Relaxed structures: Mn3BN3

In Mn3BN3, every Mn atom was replaced by Ca, Cd or Hg. Each began in the structure of Mn3BN3, and the atoms and the lattice relaxed within its symmetry.

Cd3BN3 (P4/mmm), unstable to distortion according to a learned potential, relaxed in PBEsol:
{"group": "P4/mmm", "cell": {"a": 3.298, "c": 8.48}, "sites": [["B", "1b", 0, 0, 0.5], ["Cd", "1a", 0, 0, 0], ["Cd", "2h", 0.5, 0.5, 0.2682], ["N", "1c", 0.5, 0.5, 0], ["N", "2g", 0, 0, 0.34]]}

Cd3BN3 (P4/mmm), held on the lattice of Mn3BN3, relaxed in PBEsol:
{"group": "P4/mmm", "cell": {"a": 2.921, "c": 6.835}, "sites": [["B", "1b", 0, 0, 0.5], ["Cd", "1a", 0, 0, 0], ["Cd", "2h", 0.5, 0.5, 0.3009], ["N", "1c", 0.5, 0.5, 0], ["N", "2g", 0, 0, 0.3116]]}
